Relaxed structures: Zr2CrB2

Biaxial strain was applied to Zr2CrB2 in the (001) plane. Positive strain is tensile. Indices refer to the conventional cell of the ordered crystal (P4/mbm). The atoms and the rest of the lattice relaxed, so that the only stress is the imposed one.

Zr2CrB2 (P4/mbm), +1% biaxial strain in the (001) plane, spin-polarized, not the ground state, relaxed in PBE:
{"group": "P4/mbm", "cell": {"a": 6.27, "c": 3.388}, "sites": [["B", "4g", 0.1026, 0.3974, 0], ["Cr", "2a", 0, 0, 0], ["Zr", "4h", 0.185, 0.685, 0.5]]}

Zr2CrB2 (P4/mbm), +2% biaxial strain in the (001) plane, spin-polarized, not the ground state, relaxed in PBE:
{"group": "P4/mbm", "cell": {"a": 6.332, "c": 3.368}, "sites": [["B", "4g", 0.1019, 0.3981, 0], ["Cr", "2a", 0, 0, 0], ["Zr", "4h", 0.1851, 0.6851, 0.5]]}

Zr2CrB2 (P4/mbm), +3% biaxial strain in the (001) plane, spin-polarized, not the ground state, relaxed in PBE:
{"group": "P4/mbm", "cell": {"a": 6.394, "c": 3.349}, "sites": [["B", "4g", 0.1012, 0.3988, 0], ["Cr", "2a", 0, 0, 0], ["Zr", "4h", 0.1852, 0.6852, 0.5]]}

Zr2CrB2 (P4/mbm), +3% biaxial strain in the (001) plane, other dimensions held, spin-polarized, not the ground state, relaxed in PBE:
{"group": "P4/mbm", "cell": {"a": 6.394, "c": 3.409}, "sites": [["B", "4g", 0.1015, 0.3985, 0], ["Cr", "2a", 0, 0, 0], ["Zr", "4h", 0.1845, 0.6845, 0.5]]}
